Computed properties of RbMn4CrS8 (Cm)

RbMn4CrS8 was derived from RbCr5S8 (C2/m) by replacing 80% of the Cr by Mn in an ordered pattern.

PBEsol: plane-wave DFT (VASP), gave the structure
SevenNet-l3i5: machine-learned potential, relaxed for itself

Computing times, on virtual CPUs of a shared Intel Xeon server
Method | k-points | One run
PBEsol (VASP) | 8×4×8 | 5.4 min on 16 CPUs
SevenNet-l3i5 | n/a | 1.1 s on 1 CPU
One run is the wall time to compute the 14-atom cell from scratch, at fixed geometry with those k-points, plus any analysis of its bands, orbitals and charges, which differs between methods.

The formation energy's elemental references include antiferromagnetic fcc Mn and the S8 molecule. The spins were started parallel, and another order may lie lower.

data_RbMn4CrS8
_symmetry_space_group_name_H-M 'Cm'
_symmetry_Int_Tables_number 8
_cell_length_a 17.244
_cell_length_b 3.319
_cell_length_c 8.303
_cell_angle_alpha 90
_cell_angle_beta 104.59
_cell_angle_gamma 90
loop_
_atom_site_label
_atom_site_fract_x
_atom_site_fract_y
_atom_site_fract_z
S1 0.9234 0 0.339
S2 0.0751 0 0.6623
S3 0.7432 0 0.6651
S4 0.2599 0 0.336
S5 0.6701 0 0.9935
S6 0.3319 0 0.0079
S7 0.5862 0 0.3303
S8 0.4099 0 0.6684
Mn1 0.4975 0 0.5009
Mn2 0.8392 0 0.5109
Cr1 0.1608 0 0.4852
Mn3 0.7955 0 0.161
Mn4 0.2067 0 0.841
Rb1 0.0007 0 0.9985

At 0 K, SevenNet-l3i5 finds no imaginary vibration in a supercell of 56 atoms. Its PBEsol energy of mixing from RbCr5S8 and RbMn5S8 in the C2/m structure is +4 meV/atom.

Method | Formation energy (eV/atom) | Spin moment per atom (μB) | Volume per atom (Å³) | Bulk modulus (GPa)
PBEsol | −0.747 | 0.85 | 16.42 | n/a
SevenNet-l3i5 | −0.712 | n/a | 17.71 | 1

It has no band gap in PBEsol, and the states at the Fermi level are mainly Mn d. PBEsol+DMFT in the program w2dynamics has no result, as its moments came out too far above those with which the cell was relaxed.